Computed properties of Al4B4As5PSb2 (P1)

Al4B4As5PSb2 was modelled from Al2B2As3Sb (Cm; itself made from AlAs by substitution) by replacing 16.7% of the As by P in an ordered pattern.

Method
Structure relaxed by PBEsol in the program VASP. Relaxed separately: the machine-learned potential SevenNet-0.

Computing times, on virtual CPUs of a shared server
Method | k-points | One run
PBEsol (VASP) | 5×5×5 | 3.7 min on 8 CPUs
SevenNet-0 | n/a | under 1 s on 1 CPU
One run is the wall time to compute the 16-atom cell from scratch, at fixed geometry with those k-points, plus any analysis of its bands, orbitals and charges, which differs between methods.

The density of states is a broadened average over interpolated bands, and can be 20% or more from the value at the Fermi level itself. The formation energy's elemental references include orthorhombic P.

Structure
The crystal is triclinic (P1). Its primitive cell in POSCAR format:
Al4B4As5PSb2
1.0
-6.2347 1.8117 -0.0064
-0.0001 7.2465 -0.0004
1.1271 3.6236 -6.615
B Al P As Sb
4 4 1 5 2
Direct
0.0102 0.0052 0.0025
0.0091 0.4875 0.0026
0.4625 0.5194 0.2297
0.4688 0.018 0.2298
0.0087 0.4812 0.5336
0.016 0.9838 0.5248
0.5237 0.4887 0.7592
0.5116 0.9951 0.7547
0.9112 0.3435 0.857
0.9092 0.8468 0.8522
0.349 0.8775 0.0741
0.3491 0.3737 0.0743
0.3948 0.3899 0.5264
0.4022 0.8845 0.5258
0.835 0.4031 0.2767
0.8387 0.9022 0.2766

Stability
At 0 K, SevenNet-0 finds no imaginary vibration in a supercell of 32 atoms. In PBEsol it is unstable against its elements.

Properties
Property | Method and value
Formation energy (eV/atom) | PBEsol gives 0.037, SevenNet-0 gives −0.035
Volume per atom (Å³) | PBEsol gives 18.68, SevenNet-0 gives 19.03
Bulk modulus (GPa) | SevenNet-0 gives 83
Density of states within 0.4 eV of E_F (states/eV per atom) | PBEsol gives 0.13

It has no band gap in PBEsol.